Relaxed structures: SrCuGe

In SrCuGe, one Cu atom in 8 was replaced by Pd or Au. All runs used one cell of 24 atoms, in which the atoms and the lattice relaxed.

SrCuGe (P213), relaxed in r2SCAN (VASP):
{"group": "P2_13", "cell": {"a": 6.524}, "sites": [["Cu", "4a", 0.094, 0.594, 0.906], ["Ge", "4a", 0.1722, 0.3278, 0.6722], ["Sr", "4a", 0.1179, 0.1179, 0.1179]]}

SrCuGe (P213), relaxed in PBEsol (Quantum ESPRESSO):
{"group": "P2_13", "cell": {"a": 6.46}, "sites": [["Cu", "4a", 0.092, 0.592, 0.908], ["Ge", "4a", 0.1726, 0.3274, 0.6726], ["Sr", "4a", 0.1186, 0.1186, 0.1186]]}

Pd substituting for Cu in SrCuGe (P213), 1 in 8, relaxed in r2SCAN (VASP):
{"group": "R3", "cell": {"a": 9.261, "c": 22.581}, "sites": [["Cu", "3a", 0, 0, 0.7042], ["Cu", "9b", 0.1047, 0.7072, 0.0978], ["Cu", "9b", 0.1073, 0.711, 0.5992], ["Ge", "3a", 0, 0, 0.4156], ["Ge", "3a", 0, 0, 0.9136], ["Ge", "9b", 0.0475, 0.606, 0.8612], ["Ge", "9b", 0.0519, 0.6026, 0.3622], ["Pd", "3a", 0, 0, 0.2043], ["Sr", "3a", 0, 0, 0.0596], ["Sr", "3a", 0, 0, 0.5609], ["Sr", "9b", 0.0056, 0.2532, 0.8131], ["Sr", "9b", 0.009, 0.2528, 0.3137]]}

Pd substituting for Cu in SrCuGe (P213), 1 in 8, relaxed in PBEsol (Quantum ESPRESSO):
{"group": "R3", "cell": {"a": 9.171, "c": 22.366}, "sites": [["Cu", "3a", 0, 0, 0.7053], ["Cu", "9b", 0.1061, 0.7103, 0.0973], ["Cu", "9b", 0.1089, 0.714, 0.599], ["Ge", "3a", 0, 0, 0.4155], ["Ge", "3a", 0, 0, 0.9133], ["Ge", "9b", 0.0468, 0.6061, 0.8611], ["Ge", "9b", 0.0518, 0.6018, 0.3624], ["Pd", "3a", 0, 0, 0.2052], ["Sr", "3a", 0, 0, 0.0601], ["Sr", "3a", 0, 0, 0.5614], ["Sr", "9b", 0.0041, 0.2529, 0.8131], ["Sr", "9b", 0.0082, 0.2522, 0.3134]]}

Au substituting for Cu in SrCuGe (P213), 1 in 8, relaxed in r2SCAN (VASP):
{"group": "R3", "cell": {"a": 9.284, "c": 22.635}, "sites": [["Au", "3a", 0, 0, 0.2038], ["Cu", "3a", 0, 0, 0.7039], ["Cu", "9b", 0.1044, 0.7059, 0.0974], ["Cu", "9b", 0.1081, 0.7105, 0.5999], ["Ge", "3a", 0, 0, 0.4138], ["Ge", "3a", 0, 0, 0.9129], ["Ge", "9b", 0.0373, 0.6003, 0.8616], ["Ge", "9b", 0.0516, 0.6013, 0.3625], ["Sr", "3a", 0, 0, 0.0566], ["Sr", "3a", 0, 0, 0.5603], ["Sr", "9b", 0.0106, 0.256, 0.814], ["Sr", "9b", 0.0132, 0.2563, 0.3141]]}

Au substituting for Cu in SrCuGe (P213), 1 in 8, relaxed in PBEsol (Quantum ESPRESSO):
{"group": "R3", "cell": {"a": 9.197, "c": 22.411}, "sites": [["Au", "3a", 0, 0, 0.2045], ["Cu", "3a", 0, 0, 0.705], ["Cu", "9b", 0.1058, 0.7089, 0.0969], ["Cu", "9b", 0.1096, 0.7131, 0.5997], ["Ge", "3a", 0, 0, 0.4136], ["Ge", "3a", 0, 0, 0.9126], ["Ge", "9b", 0.0366, 0.5998, 0.8616], ["Ge", "9b", 0.0516, 0.6007, 0.3626], ["Sr", "3a", 0, 0, 0.0568], ["Sr", "3a", 0, 0, 0.5612], ["Sr", "9b", 0.0095, 0.2555, 0.8139], ["Sr", "9b", 0.0123, 0.2559, 0.314]]}
